Relaxed structures: Mn3TeO8

The amount of N in Mn3TeO8 was varied, by putting it in place of one O atom (site 1 of 3) in cells of 36, 24 and 12 atoms. In each cell the atoms and the lattice relaxed.

Mn3TeO8 (C2/m), spin-polarized, not the ground state, relaxed in rVV10 (doubtful: this method may have relaxed the cell to another structure than the given one):
{"group": "C2/m", "cell": {"a": 9.095, "b": 6.102, "c": 4.601, "beta": 90.66}, "sites": [["Mn", "2a", 0, 0, 0], ["Mn", "4f", 0.25, 0.25, 0.5], ["O", "4i", 0.1521, 0.5, 0.6651], ["O", "4i", 0.1592, 0, 0.705], ["O", "8j", 0.1003, 0.2296, 0.2004], ["Te", "2b", 0, 0.5, 0]]}

N substituting for O (site 1 of 3) in Mn3TeO8 (C2/m), 4.17% N, spin-polarized, not the ground state, relaxed in r2SCAN+rVV10:
36
Lattice="5.8871 -2.9368 -3.2487 -3.0595 -2.9378 -5.5542 1.4145 5.8735 -4.4005" pbc="T T T"
O 1.896 0 -10.507
Mn -1.641 2.936 -9.95
O 3.922 -1.472 -9.417
O 3.927 1.469 -9.417
Te 2.826 -2.937 -8.806
Mn 2.821 -0.002 -8.795
O -0.705 -0.001 -8.269
O 1.729 -4.397 -8.19
O 1.727 -1.478 -8.191
O 1.73 1.482 -8.191
N -0.705 2.936 -8.246
Mn -0.116 -1.467 -7.176
Mn -0.123 1.48 -7.182
Mn -0.122 4.396 -7.188
O 3.766 -2.936 -7.126
O 3.767 -0.001 -7.099
O 3.773 2.935 -7.118
O 6.202 1.462 -7.031
O -1.959 -1.46 -6.17
O 0.47 -2.938 -6.082
O 0.478 -0.004 -6.1
O 0.478 2.938 -6.073
Mn 4.36 -1.475 -6.028
Mn 4.355 1.467 -6.022
O 4.944 -2.934 -4.958
O 2.518 -1.477 -5.017
O 2.514 1.476 -5.011
O 2.515 4.397 -5.01
O 4.947 -0.001 -4.934
Te 1.424 -2.937 -4.404
Mn 1.413 0 -4.404
Te 1.413 2.935 -4.398
O 0.317 -1.484 -3.791
O 0.314 1.474 -3.786
O 2.354 0.001 -2.7
Mn 2.942 -1.467 -1.625

N substituting for O (site 1 of 3) in Mn3TeO8 (C2/m), 4.17% N, spin-polarized, not the ground state, relaxed in rVV10 (doubtful: this method may have relaxed the cell to another structure than the given one):
36
Lattice="5.6267 -3.0464 -3.1397 -3.1136 -3.0453 -5.7131 1.2554 6.0907 -4.426" pbc="T T T"
O 1.499 -0.002 -10.567
Mn -1.821 3.048 -10.06
O 3.638 -1.394 -9.487
O 3.643 1.39 -9.491
Te 2.507 -3.047 -8.865
Mn 2.508 -0.001 -8.841
N -0.876 3.043 -8.418
O -0.95 0.007 -8.272
O 1.382 -4.688 -8.22
O 1.383 -1.4 -8.218
O 1.386 1.411 -8.222
Mn -0.3 -4.56 -7.275
Mn -0.297 -1.514 -7.272
Mn -0.316 1.558 -7.317
O 3.535 0 -7.142
O 3.421 -3.057 -6.998
O 3.421 3.049 -6.971
O 5.746 1.649 -6.943
O 0.336 -3.04 -6.281
O -1.988 -1.645 -6.339
O 0.347 3.047 -6.306
O 0.239 -0.01 -6.138
Mn 4.081 -1.551 -5.991
Mn 4.065 1.516 -5.997
O 2.391 -1.401 -5.061
O 2.383 1.398 -5.057
O 2.381 4.695 -5.051
O 4.718 -0.009 -5.022
O 4.599 -3.035 -4.871
Te 1.289 -3.045 -4.424
Mn 1.252 -0.005 -4.438
Te 1.25 3.043 -4.428
O 0.137 -1.413 -3.797
O 0.127 1.389 -3.8
Mn -1.56 -1.538 -2.882
O 2.282 0.001 -2.706

N substituting for O (site 1 of 3) in Mn3TeO8 (C2/m), 6.25% N, spin-polarized, not the ground state, relaxed in r2SCAN+rVV10:
24
Lattice="0 5.8716 0 -5.8964 -2.9358 3.252 3.0618 -2.9358 5.5562" pbc="T T T"
O -1.098 1.474 0.616
O -1.098 4.397 0.616
Mn -2.947 1.468 1.625
Mn -2.947 4.404 1.625
N 0.94 0 1.709
O -2.35 0 2.7
O -2.362 2.936 2.724
Mn 1.522 -1.461 2.773
Mn 1.522 1.461 2.773
Mn -5.894 -2.936 3.254
O -0.318 -1.472 3.788
O -0.318 1.472 3.788
O 2.122 0 3.883
O 2.118 2.936 3.85
Mn -1.425 0 4.412
Te -1.409 2.936 4.402
O -4.956 0 4.93
O -2.518 -1.483 5.017
O -2.518 1.483 5.017
Te 3.062 0 5.555
O -0.471 -2.936 6.086
O -0.476 0 6.106
O -1.734 -4.397 8.194
O -1.734 -1.475 8.194

N substituting for O (site 1 of 3) in Mn3TeO8 (C2/m), 6.25% N, spin-polarized, not the ground state, relaxed in rVV10 (doubtful: this method may have relaxed the cell to another structure than the given one):
24
Lattice="0 6.0871 0 -5.6331 -3.0435 3.1403 3.1162 -3.0435 5.7119" pbc="T T T"
Mn 0.035 0 0.081
Mn -2.818 -1.525 1.582
Mn -2.818 1.525 1.582
O 0.906 3.044 1.843
O -4.508 -1.643 2.516
O -4.508 1.643 2.516
O -2.18 3.044 2.575
O -2.266 0 2.714
O -0.124 -1.388 3.788
O -0.124 1.388 3.788
O 2.087 3.044 3.978
Mn -1.262 0 4.429
Te -1.219 3.044 4.428
N -4.656 -3.044 4.855
O -2.38 -1.408 5.049
O -2.38 1.408 5.049
Te 3.101 0 5.697
Mn -4.074 -1.527 5.971
Mn -4.074 1.527 5.971
O -0.237 0 6.148
O -0.35 -3.044 6.313
O 1.976 -1.642 6.341
O 1.976 1.642 6.341
O -3.422 -3.044 6.96

N substituting for O (site 1 of 3) in Mn3TeO8 (C2/m), 12.5% N, spin-polarized, not the ground state, relaxed in r2SCAN+rVV10:
12
Lattice="-1.4268 0 4.4138 4.4947 -2.9314 1.15 4.4947 2.9314 1.15" pbc="T T T"
N 0.941 0 1.713
O 3.396 -1.454 1.765
O 3.396 1.454 1.765
Mn 8.985 0 2.31
Mn 1.526 -1.459 2.775
O 5.438 0 2.827
Mn 1.526 1.459 2.775
O 2.126 0 3.893
O 4.171 -1.465 4.948
O 4.171 1.465 4.948
O 6.624 0 5.003
Te 3.076 0 5.56

N substituting for O (site 1 of 3) in Mn3TeO8 (C2/m), 12.5% N, spin-polarized, not the ground state, relaxed in rVV10 (doubtful: this method may have relaxed the cell to another structure than the given one):
12
Lattice="-1.2645 0 4.4284 4.3805 -3.0382 1.2822 4.3805 3.0382 1.2822" pbc="T T T"
Mn 0.027 0 0.078
N 0.971 0 1.725
O 3.243 -1.63 1.902
O 3.243 1.63 1.902
Mn 1.558 -1.509 2.84
Mn 1.558 1.509 2.84
O 5.281 0 3.144
O 2.204 0 3.835
O 4.253 -1.649 5.083
O 4.253 1.649 5.083
O 6.489 0 5.263
Te 3.139 0 5.698
